Relaxed structures: Co2PtNi8

Films of Co2PtNi8 were cut with (001) or (100) faces. Each has the bulk's composition, and bare surfaces. Indices refer to the conventional cell of the ordered crystal (C2/m). The in-plane lattice was held at the bulk's, and all atoms relaxed.

The (001) surface of Co2PtNi8 (C2/m), 10.7 Å film, spin-polarized, relaxed in r2SCAN:
22
Lattice="6.6435 0.0103 0 -0.9327 3.3842 0 0 0 23.31" pbc="T T F"
Ni 1.924 0.53 6.554
Co 4.276 1.178 7.127
Ni -0.037 1.81 7.44
Ni 2.442 2.494 7.866
Ni 4.735 3.126 8.429
Pt 1.409 0.388 8.932
Ni 3.822 1.053 9.476
Ni 6.12 1.687 9.993
Ni 1.946 2.357 10.472
Co 4.283 3.001 10.941
Ni 0.911 0.251 11.434
Ni 3.309 0.912 11.876
Co 5.648 1.556 12.369
Ni 1.341 2.19 12.838
Ni 3.811 2.871 13.317
Ni 0.397 0.11 13.834
Pt 2.81 0.775 14.378
Ni 5.196 1.432 14.881
Ni 0.845 2.053 15.444
Ni 3.324 2.737 15.87
Co 5.655 3.379 16.183
Ni 2.296 0.633 16.756

The (001) surface of Co2PtNi8 (C2/m), 10.7 Å film, spin-polarized, relaxed in PBEsol:
22
Lattice="6.5918 0 0 -0.9306 3.3768 0 0 0 23.31" pbc="T T F"
Ni 1.912 0.527 6.598
Co 4.212 1.161 7.16
Ni -0.065 1.799 7.46
Ni 2.407 2.48 7.894
Ni 4.676 3.105 8.443
Pt 1.386 0.382 8.962
Ni 3.781 1.042 9.481
Ni 6.054 1.668 10.006
Ni 1.918 2.345 10.474
Co 4.236 2.984 10.947
Ni 0.897 0.247 11.434
Ni 3.289 0.906 11.876
Co 5.611 1.546 12.363
Ni 1.337 2.185 12.836
Ni 3.793 2.862 13.304
Ni 0.404 0.111 13.829
Pt 2.799 0.771 14.348
Ni 5.171 1.425 14.867
Ni 0.848 2.05 15.416
Ni 3.32 2.731 15.85
Co 5.634 3.369 16.15
Ni 2.274 0.627 16.712

The (100) surface of Co2PtNi8 (C2/m), 12.3 Å film, spin-polarized, relaxed in r2SCAN:
22
Lattice="3.5104 0 0 0 5.5841 0 0 0 24.7272" pbc="T T F"
Co 0 4.507 6.584
Ni 1.755 0.479 7.059
Ni 0 2.235 7.499
Ni 1.755 3.897 8.08
Ni 0 5.537 8.694
Pt 1.755 1.7 9.243
Ni 0 3.405 9.879
Ni 1.755 5.004 10.427
Ni 0 1.078 11.002
Ni 1.755 2.79 11.562
Co 0 4.476 12.089
Co 1.755 0.506 12.638
Ni 0 2.192 13.165
Ni 1.755 3.903 13.725
Ni 0 5.561 14.3
Ni 1.755 1.576 14.848
Pt 0 3.281 15.484
Ni 1.755 5.028 16.033
Ni 0 1.084 16.647
Ni 1.755 2.747 17.229
Ni 0 4.502 17.668
Co 1.755 0.474 18.143
